Trigonal La2NiAlO6 from first principles

The starting structure is that of LaAlO3 (R-3c), with half of the Al replaced by Ni in one ordered arrangement.

We optimised the atoms and lattice with plane-wave PBE in VASP, keeping the symmetry. For comparison we relaxed it with the machine-learned potential PET-OMat-S.

Computing times, on virtual CPUs of a shared server
Method | k-points | One run
PBE (VASP) | 7×7×7 | 2.8 min on 6 CPUs
rSCAN (VASP) | 7×7×7 | 12 min on 8 CPUs
PET-OMat-S | n/a | under 1 s on 1 CPU
One run is the wall time to compute the 10-atom cell from scratch, at fixed geometry with those k-points, plus any analysis of its bands, orbitals and charges, which differs between methods.

The density of states is a broadened average over interpolated bands, and can be 20% or more from the value at the Fermi level itself. PBE often misses the gap of magnetic compounds like this one. The spins were started parallel, and another order may lie lower.

data_La2NiAlO6
_symmetry_space_group_name_H-M 'R-3'
_symmetry_Int_Tables_number 148
_cell_length_a 5.474
_cell_length_b 5.474
_cell_length_c 13.181
_cell_angle_alpha 90
_cell_angle_beta 90
_cell_angle_gamma 120
loop_
_atom_site_label
_atom_site_fract_x
_atom_site_fract_y
_atom_site_fract_z
O1 0.2211 0.3383 0.0847
Al1 0 0 0.5
Ni1 0 0 0
La1 0 0 0.2494

Method | Formation energy (eV/atom) | Spin moment per atom (μB) | Volume per atom (Å³) | Density of states at E_F (states/eV per atom)
PBE | −2.697 | 0.10 | 11.40 | 0.29
PET-OMat-S | n/a | n/a | 11.59 | n/a

It has no band gap in PBE, and the states at the Fermi level are mainly Ni d and O p.

A sample of this composition has been made, with a cell that fits R-3c (quoted by Crystallography Open Database 4030731, 1995).

At 0 K, PET-OMat-S finds it unstable against strain.